Tetragonal Ti2Ni2Al from first principles

The starting structure is a calculated one from the Alexandria database (agm002956671).

How was it computed?
r2SCAN: meta-GGA DFT (our DFT code), gave the structure
HSE06: hybrid DFT (our DFT code), at the r2SCAN geometry
PBEsol: plane-wave DFT (our DFT code), relaxed for itself
SevenNet-l3i5: machine-learned potential, relaxed for itself

Computing times, on virtual CPUs of a shared AMD EPYC server
Method | k-points | One run
r2SCAN (our DFT code) | 5×5×11 | 51 s on 1 CPU
r2SCAN (VASP) | 5×5×11 | not given
PBEsol (our DFT code) | 5×5×11 | 32 s on 1 CPU
r2SCAN (our DFT code, second run) | 5×5×11 | 41 s on 1 CPU
MS-B86bl (VASP) | 5×5×11 | not given
HSE06 (our DFT code) | 5×5×10 | 77 s on 6 CPUs
HSE12s (our DFT code) | 5×5×10 | 89 s on 6 CPUs
SevenNet-l3i5 | n/a | under 1 s on 1 CPU
One run is the wall time to compute the 10-atom cell from scratch, at fixed geometry with those k-points, plus any analysis of its bands, orbitals and charges, which differs between methods.

The properties listed below are for a state with no moment on Ni. HSE06 tends to make a metal's bands too wide and its moments too large, so a GGA is often nearer to measurement. The density of states is a broadened average over interpolated bands, and can be 20% or more from the value at the Fermi level itself.

Where are the atoms?
{"space_group": "P4/mbm (No. 127)", "abc_angstrom": [6.747, 6.747, 3.028], "angles": [90, 90, 90], "sites": [["Al", "2b", 0, 0, 0.5], ["Ti", "4g", 0.3305, 0.1695, 0], ["Ni", "4h", 0.1288, 0.3712, 0.5]]}

What is known of its stability?
At 0 K, PBEsol finds no imaginary vibration at the zone centre, though SevenNet-l3i5 finds it unstable, with imaginary vibration in a supercell of 20 atoms (down to 75i cm⁻¹).

What does the calculation predict?
Property | r2SCAN | HSE06 | PBEsol | SevenNet-l3i5
Formation energy (eV/atom) | −0.536 | n/a | −0.533 | −0.602
Volume per atom (Å³) | 13.78 | n/a | 13.60 | 13.90
Bulk modulus (GPa) | n/a | n/a | 162 | 150
Density of states at E_F (states/eV per atom) | 0.56 | 0.40 | 0.65 | n/a
Shear modulus (GPa) | n/a | n/a | 73 | 33
Debye temperature from elasticity (K) | n/a | n/a | 492 | 338

It has no band gap in r2SCAN, and the states at the Fermi level are mainly Ti d and Ni d. It has none in HSE06 or HSE12s either. The force field EAM disagrees on the volume per atom, giving 15.49 Å³.